Relaxed structures: Ta5Rh

A uniaxial stress strained Ta5Rh along [100]. Positive strain is tensile. The atoms and the rest of the lattice relaxed, so that the only stress is the imposed one.

Ta5Rh (Cmmm), relaxed in r2SCAN (our DFT code):
{"group": "Cmmm", "cell": {"a": 3.277, "b": 13.622, "c": 4.618}, "sites": [["Rh", "2c", 0, 0.5, 0.5], ["Ta", "2a", 0, 0, 0], ["Ta", "4i", 0, 0.3333, 0], ["Ta", "4j", 0, 0.163, 0.5]]}

Ta5Rh (Cmmm), relaxed in PBEsol (our DFT code):
{"group": "Cmmm", "cell": {"a": 3.263, "b": 13.55, "c": 4.576}, "sites": [["Rh", "2c", 0, 0.5, 0.5], ["Ta", "2a", 0, 0, 0], ["Ta", "4i", 0, 0.3334, 0], ["Ta", "4j", 0, 0.163, 0.5]]}

Ta5Rh (Cmmm), relaxed in BEEF-vdW (VASP):
{"group": "Cmmm", "cell": {"a": 3.302, "b": 13.723, "c": 4.647}, "sites": [["Rh", "2c", 0, 0.5, 0.5], ["Ta", "2a", 0, 0, 0], ["Ta", "4i", 0, 0.3333, 0], ["Ta", "4j", 0, 0.1635, 0.5]]}

Ta5Rh (Cmmm), relaxed in r2SCAN+D3(BJ)-ATM (our DFT code):
{"group": "Cmmm", "cell": {"a": 3.269, "b": 13.593, "c": 4.605}, "sites": [["Rh", "2c", 0, 0.5, 0.5], ["Ta", "2a", 0, 0, 0], ["Ta", "4i", 0, 0.3333, 0], ["Ta", "4j", 0, 0.163, 0.5]]}

Ta5Rh (Cmmm), relaxed in HSE03 (our DFT code):
{"group": "Cmmm", "cell": {"a": 3.261, "b": 13.618, "c": 4.642}, "sites": [["Rh", "2c", 0, 0.5, 0.5], ["Ta", "2a", 0, 0, 0], ["Ta", "4i", 0, 0.3331, 0], ["Ta", "4j", 0, 0.1633, 0.5]]}

Ta5Rh (Cmmm), relaxed in HSE06 (our DFT code):
{"group": "Cmmm", "cell": {"a": 3.252, "b": 13.613, "c": 4.652}, "sites": [["Rh", "2c", 0, 0.5, 0.5], ["Ta", "2a", 0, 0, 0], ["Ta", "4i", 0, 0.333, 0], ["Ta", "4j", 0, 0.1634, 0.5]]}

Ta5Rh (Cmmm), +1% uniaxial strain along [100], relaxed in r2SCAN (our DFT code):
{"group": "Cmmm", "cell": {"a": 3.309, "b": 13.593, "c": 4.593}, "sites": [["Rh", "2c", 0, 0.5, 0.5], ["Ta", "2a", 0, 0, 0], ["Ta", "4i", 0, 0.3334, 0], ["Ta", "4j", 0, 0.1629, 0.5]]}

Ta5Rh (Cmmm), +1% uniaxial strain along [100], relaxed in PBEsol (our DFT code):
{"group": "Cmmm", "cell": {"a": 3.295, "b": 13.511, "c": 4.555}, "sites": [["Rh", "2c", 0, 0.5, 0.5], ["Ta", "2a", 0, 0, 0], ["Ta", "4i", 0, 0.3334, 0], ["Ta", "4j", 0, 0.1629, 0.5]]}

Ta5Rh (Cmmm), +1% uniaxial strain along [100], relaxed in BEEF-vdW (VASP):
{"group": "Cmmm", "cell": {"a": 3.335, "b": 13.688, "c": 4.623}, "sites": [["Rh", "2c", 0, 0.5, 0.5], ["Ta", "2a", 0, 0, 0], ["Ta", "4i", 0, 0.3333, 0], ["Ta", "4j", 0, 0.1634, 0.5]]}

Ta5Rh (Cmmm), +1% uniaxial strain along [100], relaxed in r2SCAN+D3(BJ)-ATM (our DFT code):
{"group": "Cmmm", "cell": {"a": 3.302, "b": 13.563, "c": 4.58}, "sites": [["Rh", "2c", 0, 0.5, 0.5], ["Ta", "2a", 0, 0, 0], ["Ta", "4i", 0, 0.3334, 0], ["Ta", "4j", 0, 0.1629, 0.5]]}

Ta5Rh (Cmmm), +1% uniaxial strain along [100], relaxed in HSE03 (our DFT code):
{"group": "Cmmm", "cell": {"a": 3.294, "b": 13.589, "c": 4.617}, "sites": [["Rh", "2c", 0, 0.5, 0.5], ["Ta", "2a", 0, 0, 0], ["Ta", "4i", 0, 0.3332, 0], ["Ta", "4j", 0, 0.1631, 0.5]]}

Ta5Rh (Cmmm), +1% uniaxial strain along [100], relaxed in HSE06 (our DFT code):
{"group": "Cmmm", "cell": {"a": 3.283, "b": 13.583, "c": 4.628}, "sites": [["Rh", "2c", 0, 0.5, 0.5], ["Ta", "2a", 0, 0, 0], ["Ta", "4i", 0, 0.3331, 0], ["Ta", "4j", 0, 0.1632, 0.5]]}

Ta5Rh (Cmmm), +2% uniaxial strain along [100], relaxed in r2SCAN (our DFT code):
{"group": "Cmmm", "cell": {"a": 3.342, "b": 13.56, "c": 4.569}, "sites": [["Rh", "2c", 0, 0.5, 0.5], ["Ta", "2a", 0, 0, 0], ["Ta", "4i", 0, 0.3333, 0], ["Ta", "4j", 0, 0.1629, 0.5]]}

Ta5Rh (Cmmm), +2% uniaxial strain along [100], relaxed in PBEsol (our DFT code):
{"group": "Cmmm", "cell": {"a": 3.328, "b": 13.47, "c": 4.537}, "sites": [["Rh", "2c", 0, 0.5, 0.5], ["Ta", "2a", 0, 0, 0], ["Ta", "4i", 0, 0.3334, 0], ["Ta", "4j", 0, 0.1629, 0.5]]}

Ta5Rh (Cmmm), +2% uniaxial strain along [100], relaxed in BEEF-vdW (VASP):
{"group": "Cmmm", "cell": {"a": 3.368, "b": 13.65, "c": 4.602}, "sites": [["Rh", "2c", 0, 0.5, 0.5], ["Ta", "2a", 0, 0, 0], ["Ta", "4i", 0, 0.3333, 0], ["Ta", "4j", 0, 0.1634, 0.5]]}

Ta5Rh (Cmmm), +2% uniaxial strain along [100], relaxed in r2SCAN+D3(BJ)-ATM (our DFT code):
{"group": "Cmmm", "cell": {"a": 3.335, "b": 13.53, "c": 4.557}, "sites": [["Rh", "2c", 0, 0.5, 0.5], ["Ta", "2a", 0, 0, 0], ["Ta", "4i", 0, 0.3333, 0], ["Ta", "4j", 0, 0.1629, 0.5]]}

Ta5Rh (Cmmm), +2% uniaxial strain along [100], relaxed in HSE03 (our DFT code):
{"group": "Cmmm", "cell": {"a": 3.326, "b": 13.56, "c": 4.592}, "sites": [["Rh", "2c", 0, 0.5, 0.5], ["Ta", "2a", 0, 0, 0], ["Ta", "4i", 0, 0.3333, 0], ["Ta", "4j", 0, 0.1629, 0.5]]}

Ta5Rh (Cmmm), +2% uniaxial strain along [100], relaxed in HSE06 (our DFT code):
{"group": "Cmmm", "cell": {"a": 3.315, "b": 13.561, "c": 4.6}, "sites": [["Rh", "2c", 0, 0.5, 0.5], ["Ta", "2a", 0, 0, 0], ["Ta", "4i", 0, 0.3332, 0], ["Ta", "4j", 0, 0.163, 0.5]]}

Ta5Rh (Cmmm), +3% uniaxial strain along [100], relaxed in r2SCAN (our DFT code):
{"group": "Cmmm", "cell": {"a": 3.375, "b": 13.524, "c": 4.55}, "sites": [["Rh", "2c", 0, 0.5, 0.5], ["Ta", "2a", 0, 0, 0], ["Ta", "4i", 0, 0.3333, 0], ["Ta", "4j", 0, 0.1629, 0.5]]}

Ta5Rh (Cmmm), +3% uniaxial strain along [100], relaxed in PBEsol (our DFT code):
{"group": "Cmmm", "cell": {"a": 3.36, "b": 13.428, "c": 4.521}, "sites": [["Rh", "2c", 0, 0.5, 0.5], ["Ta", "2a", 0, 0, 0], ["Ta", "4i", 0, 0.3334, 0], ["Ta", "4j", 0, 0.1628, 0.5]]}

Ta5Rh (Cmmm), +3% uniaxial strain along [100], relaxed in BEEF-vdW (VASP):
{"group": "Cmmm", "cell": {"a": 3.401, "b": 13.612, "c": 4.582}, "sites": [["Rh", "2c", 0, 0.5, 0.5], ["Ta", "2a", 0, 0, 0], ["Ta", "4i", 0, 0.3332, 0], ["Ta", "4j", 0, 0.1634, 0.5]]}

Ta5Rh (Cmmm), +3% uniaxial strain along [100], relaxed in r2SCAN+D3(BJ)-ATM (our DFT code):
{"group": "Cmmm", "cell": {"a": 3.367, "b": 13.494, "c": 4.538}, "sites": [["Rh", "2c", 0, 0.5, 0.5], ["Ta", "2a", 0, 0, 0], ["Ta", "4i", 0, 0.3333, 0], ["Ta", "4j", 0, 0.1629, 0.5]]}

Ta5Rh (Cmmm), +3% uniaxial strain along [100], relaxed in HSE03 (our DFT code):
{"group": "Cmmm", "cell": {"a": 3.359, "b": 13.535, "c": 4.567}, "sites": [["Rh", "2c", 0, 0.5, 0.5], ["Ta", "2a", 0, 0, 0], ["Ta", "4i", 0, 0.3333, 0], ["Ta", "4j", 0, 0.1627, 0.5]]}

Ta5Rh (Cmmm), +3% uniaxial strain along [100], relaxed in HSE06 (our DFT code):
{"group": "Cmmm", "cell": {"a": 3.348, "b": 13.541, "c": 4.572}, "sites": [["Rh", "2c", 0, 0.5, 0.5], ["Ta", "2a", 0, 0, 0], ["Ta", "4i", 0, 0.3333, 0], ["Ta", "4j", 0, 0.1628, 0.5]]}

Ta5Rh (Cmmm), +3% uniaxial strain along [100], other dimensions held, relaxed in r2SCAN (our DFT code):
{"group": "Cmmm", "cell": {"a": 3.375, "b": 13.622, "c": 4.618}, "sites": [["Rh", "2c", 0, 0.5, 0.5], ["Ta", "2a", 0, 0, 0], ["Ta", "4i", 0, 0.3333, 0], ["Ta", "4j", 0, 0.1629, 0.5]]}

Ta5Rh (Cmmm), +3% uniaxial strain along [100], other dimensions held, relaxed in PBEsol (our DFT code):
{"group": "Cmmm", "cell": {"a": 3.36, "b": 13.55, "c": 4.577}, "sites": [["Rh", "2c", 0, 0.5, 0.5], ["Ta", "2a", 0, 0, 0], ["Ta", "4i", 0, 0.3334, 0], ["Ta", "4j", 0, 0.1628, 0.5]]}

Ta5Rh (Cmmm), +3% uniaxial strain along [100], other dimensions held, relaxed in BEEF-vdW (VASP):
{"group": "Cmmm", "cell": {"a": 3.401, "b": 13.723, "c": 4.647}, "sites": [["Rh", "2c", 0, 0.5, 0.5], ["Ta", "2a", 0, 0, 0], ["Ta", "4i", 0, 0.3332, 0], ["Ta", "4j", 0, 0.1635, 0.5]]}

Ta5Rh (Cmmm), +3% uniaxial strain along [100], other dimensions held, relaxed in r2SCAN+D3(BJ)-ATM (our DFT code):
{"group": "Cmmm", "cell": {"a": 3.367, "b": 13.593, "c": 4.605}, "sites": [["Rh", "2c", 0, 0.5, 0.5], ["Ta", "2a", 0, 0, 0], ["Ta", "4i", 0, 0.3333, 0], ["Ta", "4j", 0, 0.1628, 0.5]]}

Ta5Rh (Cmmm), +3% uniaxial strain along [100], other dimensions held, relaxed in HSE03 (our DFT code):
{"group": "Cmmm", "cell": {"a": 3.359, "b": 13.618, "c": 4.642}, "sites": [["Rh", "2c", 0, 0.5, 0.5], ["Ta", "2a", 0, 0, 0], ["Ta", "4i", 0, 0.3333, 0], ["Ta", "4j", 0, 0.1628, 0.5]]}

Ta5Rh (Cmmm), +3% uniaxial strain along [100], other dimensions held, relaxed in HSE06 (our DFT code):
{"group": "Cmmm", "cell": {"a": 3.348, "b": 13.613, "c": 4.654}, "sites": [["Rh", "2c", 0, 0.5, 0.5], ["Ta", "2a", 0, 0, 0], ["Ta", "4i", 0, 0.3332, 0], ["Ta", "4j", 0, 0.1629, 0.5]]}
